Relaxed structures: Zr2TiIn

One point defect at a time was put into Zr2TiIn: Ti vacancy; Zr vacancy; In vacancy. The perfect cell has 32 atoms. Its lattice was held, and the atoms relaxed.

Zr2TiIn (P4/mmm), relaxed in r2SCAN:
{"group": "P4/mmm", "cell": {"a": 4.383, "c": 4.346}, "sites": [["In", "1c", 0.5, 0.5, 0], ["Ti", "1a", 0, 0, 0], ["Zr", "2e", 0, 0.5, 0.5]]}

Zr2TiIn (P4/mmm), relaxed in PBEsol:
{"group": "P4/mmm", "cell": {"a": 4.324, "c": 4.307}, "sites": [["In", "1c", 0.5, 0.5, 0], ["Ti", "1a", 0, 0, 0], ["Zr", "2e", 0, 0.5, 0.5]]}

A neutral Ti vacancy in Zr2TiIn (P4/mmm), 32-atom cell, relaxed in r2SCAN:
{"group": "I4/mmm", "cell": {"a": 8.766, "c": 17.385}, "sites": [["In", "8f", 0.25, 0.25, 0.25], ["In", "8h", 0.2486, 0.2486, 0.5], ["Ti", "2b", 0, 0, 0.5], ["Ti", "4c", 0, 0.5, 0], ["Ti", "4d", 0, 0.5, 0.25], ["Ti", "4e", 0, 0, 0.2496], ["Zr", "16n", 0, 0.2486, 0.1239], ["Zr", "16n", 0, 0.2524, 0.3748]]}

A neutral Ti vacancy in Zr2TiIn (P4/mmm), 32-atom cell, relaxed in PBEsol:
{"group": "I4/mmm", "cell": {"a": 8.648, "c": 17.227}, "sites": [["In", "8f", 0.25, 0.25, 0.25], ["In", "8h", 0.2494, 0.2494, 0.5], ["Ti", "2b", 0, 0, 0.5], ["Ti", "4c", 0, 0.5, 0], ["Ti", "4d", 0, 0.5, 0.25], ["Ti", "4e", 0, 0, 0.2503], ["Zr", "16n", 0, 0.248, 0.1241], ["Zr", "16n", 0, 0.2528, 0.3749]]}

A neutral Zr vacancy in Zr2TiIn (P4/mmm), 32-atom cell, relaxed in r2SCAN:
{"group": "Immm", "cell": {"a": 8.766, "b": 8.766, "c": 17.385}, "sites": [["In", "8l", 0, 0.2449, 0.1247], ["In", "8l", 0, 0.25, 0.3764], ["Ti", "8m", 0.2469, 0.5, 0.1234], ["Ti", "8m", 0.2492, 0.5, 0.3743], ["Zr", "2b", 0, 0.5, 0.5], ["Zr", "2c", 0, 0, 0.5], ["Zr", "2d", 0, 0.5, 0], ["Zr", "4i", 0, 0, 0.253], ["Zr", "4j", 0, 0.5, 0.2509], ["Zr", "8k", 0.25, 0.25, 0.25], ["Zr", "8n", 0.2446, 0.2442, 0]]}

A neutral Zr vacancy in Zr2TiIn (P4/mmm), 32-atom cell, relaxed in PBEsol:
{"group": "Immm", "cell": {"a": 8.648, "b": 8.648, "c": 17.227}, "sites": [["In", "8l", 0, 0.2441, 0.1245], ["In", "8l", 0, 0.25, 0.3762], ["Ti", "8m", 0.2471, 0.5, 0.1232], ["Ti", "8m", 0.2491, 0.5, 0.3744], ["Zr", "2b", 0, 0.5, 0.5], ["Zr", "2c", 0, 0, 0.5], ["Zr", "2d", 0, 0.5, 0], ["Zr", "4i", 0, 0, 0.253], ["Zr", "4j", 0, 0.5, 0.2505], ["Zr", "8k", 0.25, 0.25, 0.25], ["Zr", "8n", 0.245, 0.2433, 0]]}

A neutral In vacancy in Zr2TiIn (P4/mmm), 32-atom cell, relaxed in r2SCAN:
{"group": "I4/mmm", "cell": {"a": 8.766, "c": 17.385}, "sites": [["In", "2b", 0, 0, 0.5], ["In", "4c", 0, 0.5, 0], ["In", "4d", 0, 0.5, 0.25], ["In", "4e", 0, 0, 0.2489], ["Ti", "8f", 0.25, 0.25, 0.25], ["Ti", "8h", 0.2451, 0.2451, 0.5], ["Zr", "16n", 0, 0.2469, 0.1233], ["Zr", "16n", 0, 0.2509, 0.3744]]}

A neutral In vacancy in Zr2TiIn (P4/mmm), 32-atom cell, relaxed in PBEsol:
{"group": "I4/mmm", "cell": {"a": 8.648, "c": 17.227}, "sites": [["In", "2a", 0, 0, 0], ["In", "4c", 0, 0.5, 0], ["In", "4d", 0, 0.5, 0.25], ["In", "4e", 0, 0, 0.2508], ["Ti", "8f", 0.25, 0.25, 0.25], ["Ti", "8h", 0.2458, 0.2458, 0], ["Zr", "16n", 0, 0.2467, 0.3769], ["Zr", "16n", 0, 0.2511, 0.1255]]}
